Relaxed structures: Mg2RhAu4

One point defect at a time was put into Mg2RhAu4: Au-on-Mg antisite; Rh vacancy; Rh-on-Au antisite. The perfect cell has 28 atoms. Its lattice was held, and the atoms relaxed.

Mg2RhAu4 (I4/mmm), relaxed in PBEsol (VASP):
{"group": "I4/mmm", "cell": {"a": 5.501, "c": 8.176}, "sites": [["Au", "8f", 0.25, 0.25, 0.25], ["Mg", "4c", 0, 0.5, 0], ["Rh", "2a", 0, 0, 0]]}

A neutral Au-on-Mg antisite in Mg2RhAu4 (I4/mmm), 28-atom cell, relaxed in r2SCAN (VASP):
{"group": "Fmmm", "cell": {"a": 11.092, "b": 11.092, "c": 16.389}, "sites": [["Au", "4b", 0, 0, 0.5], ["Au", "32p", 0.1252, 0.1245, 0.1243], ["Au", "32p", 0.1252, 0.1259, 0.3732], ["Mg", "4a", 0, 0, 0], ["Mg", "8e", 0.25, 0.25, 0], ["Mg", "8f", 0.25, 0.25, 0.25], ["Mg", "8i", 0, 0, 0.2495], ["Rh", "8d", 0.25, 0, 0.25], ["Rh", "8h", 0, 0.2485, 0]]}

A neutral Au-on-Mg antisite in Mg2RhAu4 (I4/mmm), 28-atom cell, relaxed in PBEsol (VASP):
{"group": "Fmmm", "cell": {"a": 11.003, "b": 11.003, "c": 16.351}, "sites": [["Au", "4b", 0, 0, 0.5], ["Au", "32p", 0.1251, 0.1247, 0.1245], ["Au", "32p", 0.1252, 0.1254, 0.3739], ["Mg", "4a", 0, 0, 0], ["Mg", "8e", 0.25, 0.25, 0], ["Mg", "8f", 0.25, 0.25, 0.25], ["Mg", "8i", 0, 0, 0.2497], ["Rh", "8d", 0.25, 0, 0.25], ["Rh", "8h", 0, 0.2493, 0]]}

A neutral Rh vacancy in Mg2RhAu4 (I4/mmm), 28-atom cell, relaxed in r2SCAN (VASP):
{"group": "I4/mmm", "cell": {"a": 7.843, "c": 16.389}, "sites": [["Au", "16n", 0, 0.2469, 0.1243], ["Au", "16n", 0, 0.2517, 0.376], ["Mg", "8f", 0.25, 0.25, 0.25], ["Mg", "8h", 0.2495, 0.2495, 0], ["Rh", "2b", 0, 0, 0.5], ["Rh", "4d", 0, 0.5, 0.25]]}

A neutral Rh vacancy in Mg2RhAu4 (I4/mmm), 28-atom cell, relaxed in PBEsol (VASP):
{"group": "I4/mmm", "cell": {"a": 7.78, "c": 16.351}, "sites": [["Au", "16n", 0, 0.2472, 0.1252], ["Au", "16n", 0, 0.2517, 0.3764], ["Mg", "8f", 0.25, 0.25, 0.25], ["Mg", "8h", 0.2474, 0.2474, 0], ["Rh", "2b", 0, 0, 0.5], ["Rh", "4d", 0, 0.5, 0.25]]}

A neutral Rh-on-Au antisite in Mg2RhAu4 (I4/mmm), 28-atom cell, relaxed in r2SCAN (VASP):
{"group": "C2/m", "cell": {"a": 18.169, "b": 7.843, "c": 7.843, "beta": 115.57}, "sites": [["Au", "2a", 0, 0, 0], ["Au", "2b", 0, 0.5, 0], ["Au", "2c", 0, 0, 0.5], ["Au", "4e", 0.25, 0.25, 0], ["Au", "4f", 0.25, 0.25, 0.5], ["Au", "4i", 0.2475, 0, 0.7483], ["Au", "4i", 0.2487, 0, 0.2474], ["Au", "8j", 0.0015, 0.2544, 0.2542], ["Mg", "8j", 0.1228, 0.258, 0.6188], ["Mg", "8j", 0.1246, 0.252, 0.1241], ["Rh", "2d", 0, 0.5, 0.5], ["Rh", "4i", 0.1242, 0.5, 0.8721], ["Rh", "4i", 0.1245, 0, 0.3729]]}

A neutral Rh-on-Au antisite in Mg2RhAu4 (I4/mmm), 28-atom cell, relaxed in PBEsol (VASP):
{"group": "C2/m", "cell": {"a": 18.108, "b": 7.78, "c": 7.78, "beta": 115.45}, "sites": [["Au", "2a", 0, 0, 0], ["Au", "2b", 0, 0.5, 0], ["Au", "2c", 0, 0, 0.5], ["Au", "4e", 0.25, 0.25, 0], ["Au", "4f", 0.25, 0.25, 0.5], ["Au", "4i", 0.248, 0, 0.7487], ["Au", "4i", 0.2489, 0, 0.2477], ["Au", "8j", 0.0012, 0.2539, 0.2538], ["Mg", "8j", 0.1231, 0.257, 0.6191], ["Mg", "8j", 0.1245, 0.2517, 0.1239], ["Rh", "2d", 0, 0.5, 0.5], ["Rh", "4i", 0.1239, 0.5, 0.8715], ["Rh", "4i", 0.1245, 0, 0.3731]]}
